Relaxed structures: Na2NiTiO4

One point defect at a time was put into Na2NiTiO4: Na vacancy (site 1 of 2); Ni-on-Na antisite (site 2 of 2). The perfect cell has 32 atoms. Its lattice was held, and the atoms relaxed.

Na2NiTiO4 (P2/m), spin-polarized, relaxed in PBE (VASP):
{"group": "P2/m", "cell": {"a": 5.235, "b": 3.041, "c": 5.677, "beta": 108.19}, "sites": [["Na", "1b", 0, 0.5, 0], ["Na", "1d", 0.5, 0, 0], ["Ni", "1c", 0, 0, 0.5], ["O", "2m", 0.2829, 0, 0.2966], ["O", "2n", 0.2514, 0.5, 0.698], ["Ti", "1h", 0.5, 0.5, 0.5]]}

A neutral Na vacancy (site 1 of 2) in Na2NiTiO4 (P2/m), 32-atom cell, spin-polarized, relaxed in PBE (VASP) (doubtful: the cell's symmetry or starting geometry may have kept it from a lower structure):
{"group": "C2/m", "cell": {"a": 10.469, "b": 12.165, "c": 6.409, "beta": 122.7}, "sites": [["Na", "2b", 0, 0.5, 0], ["Na", "4g", 0, 0.2469, 0], ["Na", "8j", 0.2379, 0.1216, 0.9908], ["Ni", "2c", 0, 0, 0.5], ["Ni", "2d", 0, 0.5, 0.5], ["Ni", "4h", 0, 0.2529, 0.5], ["O", "4i", 0.244, 0, 0.7027], ["O", "4i", 0.2443, 0.5, 0.7006], ["O", "8j", 0.0236, 0.374, 0.3067], ["O", "8j", 0.0272, 0.1303, 0.3177], ["O", "8j", 0.2458, 0.2523, 0.7057], ["Ti", "8j", 0.2459, 0.1241, 0.4897]]}

A neutral Ni-on-Na antisite (site 2 of 2) in Na2NiTiO4 (P2/m), 32-atom cell, spin-polarized, relaxed in PBE (VASP) (doubtful: the cell's symmetry or starting geometry may have kept it from a lower structure):
{"group": "C2/m", "cell": {"a": 10.469, "b": 12.165, "c": 6.409, "beta": 122.7}, "sites": [["Na", "2b", 0, 0.5, 0], ["Na", "4g", 0, 0.2478, 0], ["Na", "8j", 0.2476, 0.1242, 0.9998], ["Ni", "2a", 0, 0, 0], ["Ni", "8j", 0.2494, 0.1248, 0.4994], ["O", "4i", 0.2237, 0, 0.6981], ["O", "4i", 0.2284, 0.5, 0.7019], ["O", "8j", 0.006, 0.3754, 0.2968], ["O", "8j", 0.0081, 0.1231, 0.293], ["O", "8j", 0.2222, 0.249, 0.697], ["Ti", "2c", 0, 0, 0.5], ["Ti", "2d", 0, 0.5, 0.5], ["Ti", "4h", 0, 0.2513, 0.5]]}
